Relaxed structures: RuIrCu2Al8

One point defect at a time was put into RuIrCu2Al8: Cu-on-Al antisite (next to 11 Al, 2 Cu and 2 Ru); Cu vacancy (next to 8 Al and 2 Ru). The perfect cell has 36 atoms. Its lattice was held, and the atoms relaxed.

RuIrCu2Al8 (C222), relaxed in r2SCAN:
{"group": "C222", "cell": {"a": 5.02, "b": 8.426, "c": 8.558}, "sites": [["Al", "4k", 0.25, 0.25, 0.0887], ["Al", "4k", 0.25, 0.25, 0.4168], ["Al", "8l", 0.2386, 0.0813, 0.7478], ["Cu", "2b", 0, 0.5, 0], ["Cu", "2c", 0, 0.5, 0.5], ["Ir", "2a", 0, 0, 0], ["Ru", "2d", 0, 0, 0.5]]}

RuIrCu2Al8 (C222), relaxed in PBEsol:
{"group": "C222", "cell": {"a": 5.008, "b": 8.438, "c": 8.555}, "sites": [["Al", "4k", 0.25, 0.25, 0.0894], ["Al", "4k", 0.25, 0.25, 0.416], ["Al", "8l", 0.2371, 0.0839, 0.7478], ["Cu", "2b", 0, 0.5, 0], ["Cu", "2c", 0, 0.5, 0.5], ["Ir", "2a", 0, 0, 0], ["Ru", "2d", 0, 0, 0.5]]}

A neutral Cu-on-Al antisite (next to 11 Al, 2 Cu and 2 Ru) in RuIrCu2Al8 (C222), 36-atom cell, relaxed in r2SCAN:
36
Lattice="0 8.4261 0 0 0 8.558 7.5294 4.213 0" pbc="T T T"
Cu 5.02 4.213 0.005
Al 1.255 2.107 0.722
Al 3.768 6.319 0.78
Al 6.271 10.533 0.78
Al 3.704 3.516 2.147
Al 6.336 4.91 2.147
Al 1.332 4.906 2.192
Al 1.177 7.733 2.192
Al 6.241 7.768 2.151
Al 3.798 9.084 2.151
Al 1.255 2.107 3.54
Al 3.659 6.318 3.659
Al 6.38 10.535 3.659
Ru 2.53 4.133 4.286
Cu 0.029 4.21 4.298
Cu 5.02 4.213 4.26
Ru 7.509 4.293 4.286
Cu 2.481 8.429 4.298
Ru 5.02 8.426 4.251
Cu 1.255 6.32 5.02
Al 6.253 6.345 4.977
Al 3.786 10.507 4.977
Al 1.3 3.564 6.4
Al 3.704 4.896 6.388
Al 3.828 7.746 6.379
Al 1.21 9.075 6.4
Al 6.212 9.106 6.379
Al 6.335 11.957 6.388
Al 1.255 6.32 7.668
Al 3.76 2.114 7.812
Al 6.279 6.312 7.812
Cu -0.001 4.236 8.549
Cu 2.51 8.403 8.549
Ir 2.503 4.245 8.551
Ir 0.007 8.394 8.551
Ir 5.02 8.426 8.556

A neutral Cu-on-Al antisite (next to 11 Al, 2 Cu and 2 Ru) in RuIrCu2Al8 (C222), 36-atom cell, relaxed in PBEsol:
36
Lattice="0 8.4385 0 0 0 8.5554 7.5113 4.2192 0" pbc="T T T"
Cu 5.008 4.219 0.005
Ir 5.008 8.438 0
Al 1.252 2.11 0.737
Al 3.755 6.328 0.782
Al 6.261 10.548 0.782
Al 3.69 3.5 2.148
Al 6.325 4.938 2.148
Al 1.332 4.934 2.189
Al 1.172 7.724 2.189
Al 6.213 7.75 2.154
Al 3.802 9.127 2.154
Al 1.252 2.11 3.542
Al 3.65 6.33 3.647
Al 6.365 10.547 3.647
Ru 2.524 4.146 4.283
Cu 0.029 4.22 4.298
Cu 5.008 4.219 4.261
Ru 7.491 4.292 4.283
Cu 2.475 8.438 4.298
Ru 5.008 8.438 4.256
Cu 1.252 6.329 5.011
Al 6.241 6.353 4.979
Al 3.774 10.524 4.979
Al 1.2 0.674 6.395
Al 1.304 3.545 6.395
Al 3.685 4.927 6.386
Al 3.824 7.734 6.381
Al 6.191 9.143 6.381
Al 6.33 11.95 6.386
Al 1.252 6.329 7.668
Al 3.754 2.117 7.8
Al 6.261 6.321 7.8
Ir 2.497 4.244 8.548
Ir 0.007 8.414 8.548
Cu 2.505 8.42 8.546
Cu 7.51 8.457 8.546

A neutral Cu vacancy (next to 8 Al and 2 Ru) in RuIrCu2Al8 (C222), 36-atom cell, relaxed in r2SCAN:
{"group": "C222", "cell": {"a": 8.426, "b": 15.059, "c": 8.558}, "sites": [["Al", "4k", 0.25, 0.25, 0.0877], ["Al", "4k", 0.25, 0.25, 0.4183], ["Al", "8l", 0.0735, 0.4143, 0.2564], ["Al", "8l", 0.0793, 0.2533, 0.7479], ["Al", "8l", 0.0823, 0.0793, 0.2533], ["Al", "8l", 0.244, 0.4184, 0.579], ["Al", "8l", 0.2487, 0.4174, 0.9095], ["Cu", "2b", 0, 0.5, 0], ["Cu", "4g", 0, 0.1662, 0], ["Cu", "4h", 0, 0.1669, 0.5], ["Ir", "2a", 0, 0, 0], ["Ir", "4g", 0, 0.3332, 0], ["Ru", "2d", 0, 0, 0.5], ["Ru", "4h", 0, 0.3345, 0.5]]}

A neutral Cu vacancy (next to 8 Al and 2 Ru) in RuIrCu2Al8 (C222), 36-atom cell, relaxed in PBEsol:
{"group": "C222", "cell": {"a": 8.438, "b": 15.023, "c": 8.555}, "sites": [["Al", "4k", 0.25, 0.25, 0.0888], ["Al", "4k", 0.25, 0.25, 0.4177], ["Al", "8l", 0.0768, 0.4141, 0.2564], ["Al", "8l", 0.0824, 0.254, 0.7478], ["Al", "8l", 0.0847, 0.079, 0.2532], ["Al", "8l", 0.2436, 0.4187, 0.5802], ["Al", "8l", 0.2489, 0.4172, 0.9097], ["Cu", "2b", 0, 0.5, 0], ["Cu", "4g", 0, 0.1663, 0], ["Cu", "4h", 0, 0.1668, 0.5], ["Ir", "2a", 0, 0, 0], ["Ir", "4g", 0, 0.3332, 0], ["Ru", "2d", 0, 0, 0.5], ["Ru", "4h", 0, 0.3344, 0.5]]}
